Computed properties of K2HgBr2Cl2 (C2/m)

K2HgBr2Cl2 was built from K2HgCl4 (C2/m) by replacing 50% of the Cl by Br in an ordered pattern.

How was it computed?
The DFT code relaxed the cell in r2SCAN, with the DFT code's soft PAW datasets, plane waves to 500 eV, Gaussian smearing of 0.02 eV. That geometry also served for the hybrid HSE06. A copy was also relaxed with PBEsol.

Computing times, on virtual CPUs of a shared AMD EPYC server
Method | k-points | One run
r2SCAN | 7×7×7 | 2.3 min on 1 CPU
PBEsol | 7×7×7 | 87 s on 1 CPU
r2SCAN+D3(BJ)-ATM | 7×7×7 | 1.7 min on 1 CPU
HSE06 | 4×4×4 | 62 s on 2 CPUs
DD-r2SCANH | 4×4×4 | 2.1 min on 2 CPUs
One run is the wall time to compute the 7-atom cell from scratch, at fixed geometry with those k-points, plus any analysis of its bands, orbitals and charges, which differs between methods. One run of DD-r2SCANH leaves out the run for its permittivity.

Spin-orbit coupling is left out of the properties listed below, though the crystal holds Hg. The formation energy's elemental references include the Br2 molecule.

Where are the atoms?
data_K2HgBr2Cl2
_symmetry_space_group_name_H-M 'C2/m'
_symmetry_Int_Tables_number 12
_cell_length_a 14.958
_cell_length_b 4.297
_cell_length_c 8.028
_cell_angle_alpha 90
_cell_angle_beta 120.63
_cell_angle_gamma 90
loop_
_atom_site_label
_atom_site_fract_x
_atom_site_fract_y
_atom_site_fract_z
Cl1 0.0229 0 0.326
Br1 0.6635 0 0.1193
K1 0.3531 0 0.3164
Hg1 0 0 0

What is known of its stability?
At 0 K, r2SCAN finds no imaginary vibration at the zone centre, though the machine-learned potential PET-OMat-S+D3(BJ) finds it unstable against strain.

What does the calculation predict?
Method | Band gap (eV) | Formation energy (eV/atom) | Volume per atom (Å³) | Bulk modulus (GPa)
r2SCAN | 2.57 | −1.541 | 31.71 | n/a
HSE06 | 3.28 | n/a | n/a | n/a
PBEsol | 2.04 | −1.368 | 30.76 | 20

In r2SCAN the gap is indirect; the valence edge is mainly Br p and Cl p. The hybrid DD-r2SCANH in a DFT program disagrees on the band gap, giving 4.80 eV.